Relaxed structures: Pd6AuIn8

One point defect at a time was put into Pd6AuIn8: Pd vacancy; Au-on-Pd antisite. The perfect cell has 30 atoms. Its lattice was held, and the atoms relaxed.

A neutral Pd vacancy in Pd6AuIn8 (R-3), 30-atom cell, relaxed in r2SCAN:
29
Lattice="3.9422 -6.8281 0 3.9422 6.8281 0 -3.9422 -2.276 11.0377" pbc="T T T"
Pd 1.323 -2.327 0.845
Pd 5.201 -0.01 0.874
Pd 1.365 2.3 0.872
In 2.715 -4.653 1.826
In 2.513 -0.039 1.917
In 2.653 4.664 1.922
In 1.29 -2.397 3.605
In 5.168 0.105 3.613
In 1.439 2.3 3.613
Pd 2.71 -4.56 4.628
Pd 2.595 -0.045 4.669
Pd 2.609 4.615 4.664
Au 0.023 -4.536 5.491
In 3.949 -2.293 5.537
In -0.01 0.008 5.525
Pd 1.309 -6.887 6.407
Pd 1.365 -2.203 6.411
Pd 1.282 2.266 6.412
In 2.469 -4.587 7.427
In -1.197 -2.368 7.437
In 2.657 0.125 7.496
In 1.174 2.432 9.134
In 1.23 -6.991 9.155
In 1.507 -2.197 9.165
Pd 2.559 -4.627 10.182
Pd -1.224 -2.297 10.185
Au 3.886 -2.185 10.89
In -0.045 -4.634 11.009
In 0.066 -0.006 11.026

A neutral Pd vacancy in Pd6AuIn8 (R-3), 30-atom cell, relaxed in PBEsol:
29
Lattice="3.917 -6.7845 0 3.917 6.7845 0 -3.917 -2.2615 10.9665" pbc="T T T"
Pd 1.306 -2.301 0.833
Pd 5.158 -0.027 0.858
Pd 1.372 2.282 0.857
In 2.703 -4.633 1.802
In 2.495 -0.044 1.916
In 2.635 4.636 1.917
In 1.281 -2.389 3.577
In 5.134 0.108 3.584
In 1.435 2.288 3.584
Pd 2.692 -4.531 4.603
Pd 2.595 4.583 4.648
Pd 2.582 -0.038 4.658
Au 0.027 -4.505 5.454
In 3.923 -2.277 5.506
In -0.01 0.01 5.491
Pd 1.295 -6.839 6.356
Pd 1.354 -2.19 6.36
Pd 1.282 2.256 6.357
In 2.443 -4.56 7.384
In -1.182 -2.354 7.4
In 2.638 0.138 7.463
In 1.219 -6.956 9.092
In 1.511 -2.174 9.103
In 1.152 2.43 9.067
Pd 2.542 -4.591 10.13
Pd -1.223 -2.283 10.136
Au 3.861 -2.174 10.841
In -0.057 -4.623 10.914
In 0.08 -0.005 10.94

A neutral Au-on-Pd antisite in Pd6AuIn8 (R-3), 30-atom cell, relaxed in r2SCAN:
30
Lattice="3.9422 -6.8281 0 3.9422 6.8281 0 -3.9422 -2.276 11.0377" pbc="T T T"
In 3.956 -2.249 0.044
Au 0.019 -0.03 0.09
In 3.908 2.275 0.06
Pd 1.357 -2.374 0.856
Pd 5.201 0.036 0.866
Pd 1.327 2.335 0.869
In 2.48 -0.036 1.91
In 2.671 4.694 1.923
In 2.725 -4.649 1.963
In 1.274 -2.413 3.6
In 5.155 0.099 3.6
In 1.454 2.314 3.607
Pd 2.581 -0.06 4.625
Pd 2.692 -4.561 4.681
Pd 2.604 4.62 4.651
In 3.946 -2.276 5.517
In 0.002 0.001 5.505
Au 3.935 2.278 5.491
Pd 1.337 -6.882 6.372
Pd 1.358 -2.228 6.375
Pd 1.252 2.288 6.389
In 2.499 -4.583 7.433
In -1.22 -2.373 7.417
In 2.676 0.135 7.372
In 1.365 -6.94 9.098
In 1.381 -2.306 9.102
In 1.178 2.443 9.117
Au 2.632 0.015 10.115
Pd 2.584 -4.597 10.186
Pd -1.254 -2.286 10.176

A neutral Au-on-Pd antisite in Pd6AuIn8 (R-3), 30-atom cell, relaxed in PBEsol:
30
Lattice="3.917 -6.7845 0 3.917 6.7845 0 -3.917 -2.2615 10.9665" pbc="T T T"
In 3.932 -2.234 0.045
Au 0.019 -0.03 0.07
In 3.882 2.26 0.063
Pd 1.345 -2.354 0.839
Pd 5.177 0.037 0.849
Pd 1.314 2.313 0.85
In 2.459 -0.038 1.904
In 2.655 4.67 1.916
In 2.713 -4.622 1.958
In 1.266 -2.402 3.571
In 5.117 0.102 3.571
In 1.45 2.302 3.576
Pd 2.567 -0.054 4.608
Pd 2.591 4.586 4.631
Pd 2.668 -4.532 4.663
In 3.921 -2.261 5.482
In 0.001 0.001 5.467
Au 3.91 2.263 5.463
Pd 1.326 -6.836 6.319
Pd 1.348 -2.217 6.322
Pd 1.246 2.274 6.335
In 2.658 0.138 7.335
In 2.478 -4.557 7.392
In -1.208 -2.361 7.376
In 1.354 -6.902 9.034
In 1.379 -2.288 9.038
In 1.168 2.426 9.051
Pd 2.569 -4.567 10.131
Pd -1.247 -2.272 10.121
Au 2.616 0.015 10.068
